Relaxed structures: InAl3O6

In InAl3O6, every Al atom was replaced by Sc or Ga. Each began in the structure of InAl3O6, and the atoms and the lattice relaxed within its symmetry.

InGa3O6 (R3), held on the lattice of InAl3O6, relaxed in PBEsol (Quantum ESPRESSO):
{"group": "R3", "cell": {"a": 4.963, "c": 13.317}, "sites": [["Ga", "3a", 0, 0, 0.1449], ["Ga", "3a", 0, 0, 0.3569], ["Ga", "3a", 0, 0, 0.8506], ["In", "3a", 0, 0, 0.6342], ["O", "9b", 0.0259, 0.3522, 0.4207], ["O", "9b", 0.0628, 0.7029, 0.9171]]}
